Computed properties of YScSi2O7 (C2/c)

YScSi2O7 was built from YScSi2O7 (C2; itself made from Sc2Si2O7 by substitution) by rearranging the Sc and Y atoms into a pattern of space group C2.

VASP relaxed the cell in PBE, with PBE PAW potentials (O, Si, Sc_sv, Y_sv), a 520 eV cutoff, Gaussian smearing of 0.02 eV. That geometry also served for r2SCAN (VASP). A copy was also relaxed with the machine-learned potential MACE-MPA-0.

Computing times, on virtual CPUs of a shared server
Method | k-points | One run
PBE (VASP) | 4×3×3 | 4.4 min on 2 CPUs
r2SCAN (VASP) | 4×3×3 | 4.3 min on 4 CPUs
MACE-MPA-0 | n/a | under 1 s on 1 CPU
One run is the wall time to compute the 22-atom cell from scratch, at fixed geometry with those k-points, plus any analysis of its bands, orbitals and charges, which differs between methods.

data_YScSi2O7
_symmetry_space_group_name_H-M 'C2/c'
_symmetry_Int_Tables_number 15
_cell_length_a 10.361
_cell_length_b 8.858
_cell_length_c 6.754
_cell_angle_alpha 90
_cell_angle_beta 116.63
_cell_angle_gamma 90
loop_
_atom_site_label
_atom_site_fract_x
_atom_site_fract_y
_atom_site_fract_z
O1 0.1082 0.5931 0.1252
O2 0.1066 0.1017 0.6222
O3 0.25 0.25 0
O4 0.1419 0.2601 0.2797
Si1 0.296 0.2481 0.2655
Sc1 0 0.4405 0.25
Y1 0 0.0598 0.25

At 0 K, MACE-MPA-0 finds no imaginary vibration at the zone centre. In PBE another ordering, of space group C2, lies 17 meV/atom lower.

Property | Method and value
Band gap (eV) | PBE gives 4.38, r2SCAN gives 4.95
Formation energy (eV/atom) | PBE gives −3.197, MACE-MPA-0 gives −3.346
Volume per atom (Å³) | PBE gives 12.59, MACE-MPA-0 gives 12.67
Bulk modulus (GPa) | MACE-MPA-0 gives 146
Harmonic-mean electron mass (m_e) | PBE gives 3.008

In PBE the gap is nearly direct in this ordered cell; the valence edge is mainly O p; the conduction edge is mainly Sc d.